Relaxed structures: CaRh3Ga2

In CaRh3Ga2, one Ga atom in 12 was replaced by Zn or Pb. All runs used one cell of 36 atoms, in which the atoms and the lattice relaxed.

CaRh3Ga2 (P6/mmm), relaxed in PBEsol:
{"group": "P6/mmm", "cell": {"a": 5.541, "c": 3.796}, "sites": [["Ca", "1a", 0, 0, 0], ["Ga", "2c", "1/3", "2/3", 0], ["Rh", "3g", 0, 0.5, 0.5]]}

CaRh3Ga2 (P6/mmm), relaxed in HISS:
{"group": "P6/mmm", "cell": {"a": 5.65, "c": 3.692}, "sites": [["Ca", "1a", 0, 0, 0], ["Ga", "2c", "1/3", "2/3", 0], ["Rh", "3g", 0, 0.5, 0.5]]}

Zn substituting for Ga in CaRh3Ga2 (P6/mmm), 1 in 12, relaxed in r2SCAN:
{"group": "R32", "cell": {"a": 9.658, "c": 22.813}, "sites": [["Ca", "9d", 0, 0.6664, 0], ["Ca", "9e", 0, 0.6664, 0.5], ["Ga", "3a", 0, 0, 0], ["Ga", "6c", 0, 0, 0.1665], ["Ga", "6c", 0, 0, 0.3318], ["Ga", "9d", 0, 0.333, 0], ["Ga", "9e", 0, 0.3279, 0.5], ["Rh", "18f", 0, 0.1675, 0.2492], ["Rh", "18f", 0.0004, 0.1659, 0.585], ["Rh", "18f", 0.0004, 0.1671, 0.0836], ["Zn", "3b", 0, 0, 0.5]]}

Zn substituting for Ga in CaRh3Ga2 (P6/mmm), 1 in 12, relaxed in PBEsol:
{"group": "R32", "cell": {"a": 9.567, "c": 22.891}, "sites": [["Ca", "9d", 0, 0.6664, 0], ["Ca", "9e", 0, 0.6668, 0.5], ["Ga", "3a", 0, 0, 0], ["Ga", "6c", 0, 0, 0.1665], ["Ga", "6c", 0, 0, 0.3319], ["Ga", "9d", 0, 0.333, 0], ["Ga", "9e", 0, 0.3284, 0.5], ["Rh", "18f", 0.0001, 0.1674, 0.2493], ["Rh", "18f", 0.0004, 0.1659, 0.5849], ["Rh", "18f", 0.0006, 0.1672, 0.0836], ["Zn", "3b", 0, 0, 0.5]]}

Zn substituting for Ga in CaRh3Ga2 (P6/mmm), 1 in 12, relaxed in HSE06:
{"group": "R32", "cell": {"a": 9.736, "c": 22.53}, "sites": [["Ca", "9d", 0, 0.6659, 0], ["Ca", "9e", 0, 0.6658, 0.5], ["Ga", "3a", 0, 0, 0], ["Ga", "6c", 0, 0, 0.1668], ["Ga", "6c", 0, 0, 0.3315], ["Ga", "9d", 0, 0.3319, 0], ["Ga", "9e", 0, 0.327, 0.5], ["Rh", "18f", 0.0002, 0.1668, 0.0838], ["Rh", "18f", 0.0006, 0.1681, 0.7508], ["Rh", "18f", 0.0006, 0.1662, 0.5855], ["Zn", "3b", 0, 0, 0.5]]}

Zn substituting for Ga in CaRh3Ga2 (P6/mmm), 1 in 12, relaxed in HISS:
{"group": "R32", "cell": {"a": 9.798, "c": 22.121}, "sites": [["Ca", "9d", 0, 0.6651, 0], ["Ca", "9e", 0, 0.6651, 0.5], ["Ga", "3a", 0, 0, 0], ["Ga", "6c", 0, 0, 0.1674], ["Ga", "6c", 0, 0, 0.3312], ["Ga", "9d", 0, 0.3297, 0], ["Ga", "9e", 0, 0.3256, 0.5], ["Rh", "18f", 0.0003, 0.1664, 0.0844], ["Rh", "18f", 0.0008, 0.1689, 0.7507], ["Rh", "18f", 0.0009, 0.1665, 0.586], ["Zn", "3b", 0, 0, 0.5]]}

Pb substituting for Ga in CaRh3Ga2 (P6/mmm), 1 in 12, relaxed in r2SCAN:
{"group": "R32", "cell": {"a": 9.76, "c": 22.815}, "sites": [["Ca", "9d", 0, 0.661, 0], ["Ca", "9e", 0, 0.6546, 0.5], ["Ga", "3a", 0, 0, 0], ["Ga", "6c", 0, 0, 0.1698], ["Ga", "6c", 0, 0, 0.3313], ["Ga", "9d", 0, 0.3185, 0], ["Ga", "9e", 0, 0.3279, 0.5], ["Pb", "3b", 0, 0, 0.5], ["Rh", "18f", 0.0003, 0.1696, 0.7494], ["Rh", "18f", 0.0018, 0.1726, 0.5889], ["Rh", "18f", 0.003, 0.165, 0.0857]]}

Pb substituting for Ga in CaRh3Ga2 (P6/mmm), 1 in 12, relaxed in PBEsol:
{"group": "R32", "cell": {"a": 9.663, "c": 22.905}, "sites": [["Ca", "9d", 0, 0.6616, 0], ["Ca", "9e", 0, 0.6553, 0.5], ["Ga", "3a", 0, 0, 0], ["Ga", "6c", 0, 0, 0.1693], ["Ga", "6c", 0, 0, 0.3315], ["Ga", "9d", 0, 0.32, 0], ["Ga", "9e", 0, 0.3287, 0.5], ["Pb", "3b", 0, 0, 0.5], ["Rh", "18f", 0, 0.169, 0.7495], ["Rh", "18f", 0.0013, 0.1722, 0.5885], ["Rh", "18f", 0.0028, 0.1653, 0.0854]]}

Pb substituting for Ga in CaRh3Ga2 (P6/mmm), 1 in 12, relaxed in HSE06:
{"group": "R32", "cell": {"a": 9.857, "c": 22.427}, "sites": [["Ca", "9d", 0, 0.6585, 0], ["Ca", "9e", 0, 0.6523, 0.5], ["Ga", "3a", 0, 0, 0], ["Ga", "6c", 0, 0, 0.1716], ["Ga", "6c", 0, 0, 0.3298], ["Ga", "9d", 0, 0.3126, 0], ["Ga", "9e", 0, 0.3223, 0.5], ["Pb", "3b", 0, 0, 0.5], ["Rh", "18f", 0.001, 0.1725, 0.7491], ["Rh", "18f", 0.0034, 0.1721, 0.5903], ["Rh", "18f", 0.0041, 0.1645, 0.0874]]}

Pb substituting for Ga in CaRh3Ga2 (P6/mmm), 1 in 12, relaxed in HISS:
{"group": "R32", "cell": {"a": 9.887, "c": 22.13}, "sites": [["Ca", "9d", 0, 0.6567, 0], ["Ca", "9e", 0, 0.65, 0.5], ["Ga", "3a", 0, 0, 0], ["Ga", "6c", 0, 0, 0.1728], ["Ga", "6c", 0, 0, 0.3285], ["Ga", "9d", 0, 0.3085, 0], ["Ga", "9e", 0, 0.3183, 0.5], ["Pb", "3b", 0, 0, 0.5], ["Rh", "18f", 0.001, 0.1743, 0.7491], ["Rh", "18f", 0.0039, 0.1715, 0.5916], ["Rh", "18f", 0.0046, 0.1643, 0.0887]]}
